Relaxed structures: ZrSiC2

In ZrSiC2, every Si atom was replaced by Ge or Sn. Each began in the structure of ZrSiC2, and the atoms and the lattice relaxed within its symmetry.

ZrSiC2 (P3m1), relaxed in SCAN+rVV10 (VASP):
{"group": "P3m1", "cell": {"a": 3.371, "c": 5.393}, "sites": [["C", "1b", "1/3", "2/3", 0.8466], ["C", "1c", "2/3", "1/3", 0.4105], ["Si", "1b", "1/3", "2/3", 0.5037], ["Zr", "1c", "2/3", "1/3", 0.9892]]}

ZrSiC2 (P3m1), relaxed in LDA (SIESTA):
{"group": "P3m1", "cell": {"a": 3.349, "c": 5.366}, "sites": [["C", "1b", "1/3", "2/3", 0.8474], ["C", "1c", "2/3", "1/3", 0.4097], ["Si", "1b", "1/3", "2/3", 0.5018], ["Zr", "1c", "2/3", "1/3", 0.9911]]}

ZrGeC2 (P3m1), relaxed in r2SCAN (VASP):
{"group": "P3m1", "cell": {"a": 3.462, "c": 5.529}, "sites": [["C", "1b", "1/3", "2/3", 0.8594], ["C", "1c", "2/3", "1/3", 0.3981], ["Ge", "1b", "1/3", "2/3", 0.5033], ["Zr", "1c", "2/3", "1/3", 0.9893]]}

ZrGeC2 (P3m1), relaxed in SCAN+rVV10 (VASP):
{"group": "P3m1", "cell": {"a": 3.456, "c": 5.516}, "sites": [["C", "1b", "1/3", "2/3", 0.8595], ["C", "1c", "2/3", "1/3", 0.3983], ["Ge", "1b", "1/3", "2/3", 0.5029], ["Zr", "1c", "2/3", "1/3", 0.9893]]}

ZrGeC2 (P3m1), relaxed in LDA (SIESTA):
{"group": "P3m1", "cell": {"a": 3.426, "c": 5.511}, "sites": [["C", "1b", "1/3", "2/3", 0.8597], ["C", "1c", "2/3", "1/3", 0.3969], ["Ge", "1b", "1/3", "2/3", 0.5015], ["Zr", "1c", "2/3", "1/3", 0.9918]]}

ZrSnC2 (P3m1), relaxed in r2SCAN (VASP):
{"group": "P3m1", "cell": {"a": 3.64, "c": 5.673}, "sites": [["C", "1b", "1/3", "2/3", 0.8852], ["C", "1c", "2/3", "1/3", 0.3803], ["Sn", "1b", "1/3", "2/3", 0.4972], ["Zr", "1c", "2/3", "1/3", 0.9873]]}

ZrSnC2 (P3m1), relaxed in PBEsol (Quantum ESPRESSO):
{"group": "P3m1", "cell": {"a": 3.625, "c": 5.61}, "sites": [["C", "1b", "1/3", "2/3", 0.8873], ["C", "1c", "2/3", "1/3", 0.381], ["Sn", "1b", "1/3", "2/3", 0.4958], ["Zr", "1c", "2/3", "1/3", 0.9859]]}

ZrSnC2 (P3m1), relaxed in SCAN+rVV10 (VASP):
{"group": "P3m1", "cell": {"a": 3.637, "c": 5.644}, "sites": [["C", "1b", "1/3", "2/3", 0.8863], ["C", "1c", "2/3", "1/3", 0.3806], ["Sn", "1b", "1/3", "2/3", 0.4965], ["Zr", "1c", "2/3", "1/3", 0.9866]]}

ZrSnC2 (P3m1), relaxed in LDA (SIESTA):
{"group": "P3m1", "cell": {"a": 3.612, "c": 5.616}, "sites": [["C", "1b", "1/3", "2/3", 0.8874], ["C", "1c", "2/3", "1/3", 0.3793], ["Sn", "1b", "1/3", "2/3", 0.4965], ["Zr", "1c", "2/3", "1/3", 0.9867]]}

ZrGeC2 (P3m1), held on the lattice of ZrSiC2, relaxed in r2SCAN (VASP):
{"group": "P3m1", "cell": {"a": 3.378, "c": 5.41}, "sites": [["C", "1b", "1/3", "2/3", 0.8571], ["C", "1c", "2/3", "1/3", 0.4009], ["Ge", "1b", "1/3", "2/3", 0.5004], ["Zr", "1c", "2/3", "1/3", 0.9916]]}

ZrGeC2 (P3m1), held on the lattice of ZrSiC2, relaxed in SCAN+rVV10 (VASP):
{"group": "P3m1", "cell": {"a": 3.371, "c": 5.394}, "sites": [["C", "1b", "1/3", "2/3", 0.8572], ["C", "1c", "2/3", "1/3", 0.4011], ["Ge", "1b", "1/3", "2/3", 0.4999], ["Zr", "1c", "2/3", "1/3", 0.9918]]}

ZrGeC2 (P3m1), held on the lattice of ZrSiC2, relaxed in LDA (SIESTA):
{"group": "P3m1", "cell": {"a": 3.349, "c": 5.367}, "sites": [["C", "1b", "1/3", "2/3", 0.8578], ["C", "1c", "2/3", "1/3", 0.4004], ["Ge", "1b", "1/3", "2/3", 0.4984], ["Zr", "1c", "2/3", "1/3", 0.9933]]}
